Computed properties of Pd3Ag2Pb (Cmmm)

Pd3Ag2Pb was built from Pd3Ag2Sn (Cmmm) by replacing Sn by Pb.

Method
Our DFT code relaxed the cell in r2SCAN, with our DFT code's soft PAW datasets, plane waves to 500 eV, Gaussian smearing of 0.1 eV. A copy was also relaxed with PBEsol (our DFT code), the machine-learned potential PET-OMat-S and OFR2 (VASP).

Computing times, on virtual CPUs of a shared AMD EPYC server
Method | k-points | One run
r2SCAN (our DFT code) | 9×9×9 | 87 s on 1 CPU
r2SCAN (VASP) | 9×9×9 | not given
PBEsol (our DFT code) | 9×9×9 | 56 s on 1 CPU
revTPSS (VASP) | 9×9×9 | not given
OFR2 (VASP) | 9×9×9 | not given
HSE06 (our DFT code) | 7×7×7 | 82 s on 6 CPUs
PET-OMat-S | n/a | under 1 s on 1 CPU
One run is the wall time to compute the 6-atom cell from scratch, at fixed geometry with those k-points, plus any analysis of its bands, orbitals and charges, which differs between methods.

OFR2 is an orbital-free form of r2SCAN, made for metals, which takes the density's Laplacian in place of the kinetic energy density. The density of states is a broadened average over interpolated bands, and can be 20% or more from the value at the Fermi level itself.

Properties
Formation energy (eV/atom): r2SCAN gives −0.185, PBEsol gives −0.161, PET-OMat-S gives −0.162, OFR2 gives −0.162
Volume per atom (Å³): r2SCAN gives 17.09, PBEsol gives 16.58, PET-OMat-S gives 17.57, OFR2 gives 16.70
Bulk modulus (GPa): PBEsol gives 142, PET-OMat-S gives 111
Density of states at E_F (states/eV per atom): r2SCAN gives 0.26, PBEsol gives 0.28, OFR2 gives 0.27
Shear modulus (GPa): PBEsol gives 45, PET-OMat-S gives 36
Debye temperature from elasticity (K): PBEsol gives 251, PET-OMat-S gives 227
Highest phonon at Γ (cm⁻¹): PBEsol gives 185, PET-OMat-S gives 167

It has no band gap in r2SCAN. It has none in HSE06 either.

Stability
At 0 K, PBEsol finds no imaginary vibration at the zone centre.

Structure
The crystal is orthorhombic (Cmmm). Its primitive cell in extended XYZ format, in Å:
6
Lattice="2.1321 -6.2684 0 2.1321 6.2684 0 0 0 3.8365" pbc="T T T"
Pd 0 0 0
Pd 2.132 -2.069 0
Pd 2.132 2.069 0
Ag 2.132 -4.09 1.918
Ag 2.132 4.09 1.918
Pb 2.132 0 1.918